Crystal record: TaRu3Ge2 (P4/mmm)

The starting structure is a calculated one from the Alexandria database (agm005770823).

How was it computed?
Structure relaxed by r2SCAN in our DFT code. Also run on that structure: the hybrid HSE06 (our DFT code). Relaxed separately: PBEsol (our DFT code) and the machine-learned potential PET-OMAD-S.

Computing times, on virtual CPUs of a shared AMD EPYC server
Method | k-points | One run
r2SCAN (our DFT code) | 12×12×4 | 54 s on 1 CPU
r2SCAN (VASP) | 12×12×4 | not given
PBEsol (our DFT code) | 12×12×4 | 34 s on 1 CPU
OFR2 (VASP) | 12×12×4 | not given
r2SCAN+SOC (our DFT code) | 12×12×4 | 66 s on 1 CPU
HSE06 (our DFT code) | 11×11×4 | 96 s on 6 CPUs
HSE12 (our DFT code) | 11×11×4 | 1.8 min on 6 CPUs
PET-OMAD-S | n/a | under 1 s on 1 CPU
One run is the wall time to compute the 6-atom cell from scratch, at fixed geometry with those k-points, plus any analysis of its bands, orbitals and charges, which differs between methods.

HSE06 tends to make a metal's bands too wide and its moments too large, so a GGA is often nearer to measurement. The density of states is a broadened average over interpolated bands, and can be 20% or more from the value at the Fermi level itself.

Where are the atoms?
The crystal is tetragonal (P4/mmm). Its primitive cell in fractional coordinates:
a, b, c = 3.013, 3.013, 9.438 Å; α, β, γ = 90°, 90°, 90°
Ge 0 0 0.3386
Ge 0 0 0.6614
Ru 0.5 0.5 0.5
Ru 0.5 0.5 0.1849
Ru 0.5 0.5 0.8151
Ta 0 0 0

What does the calculation predict?
Property | Method and value
Formation energy (eV/atom) | r2SCAN gives −0.278, PBEsol gives −0.313, PET-OMAD-S gives −0.333
Volume per atom (Å³) | r2SCAN gives 14.28, PBEsol gives 14.11, PET-OMAD-S gives 14.07
Bulk modulus (GPa) | PBEsol gives 253, PET-OMAD-S gives 238
Density of states at E_F (states/eV per atom) | r2SCAN gives 0.53, HSE06 gives 0.46, PBEsol gives 0.57
Shear modulus (GPa) | PBEsol gives 87, PET-OMAD-S gives 91
Debye temperature from elasticity (K) | PBEsol gives 368, PET-OMAD-S gives 374
Highest phonon at Γ (cm⁻¹) | PBEsol gives 263, PET-OMAD-S gives 256

It has no band gap in r2SCAN, and the states at the Fermi level are mainly Ru d and Ta d. It has none in HSE06 or HSE12 either.

What is known of its stability?
At 0 K, PBEsol finds no imaginary vibration at the zone centre.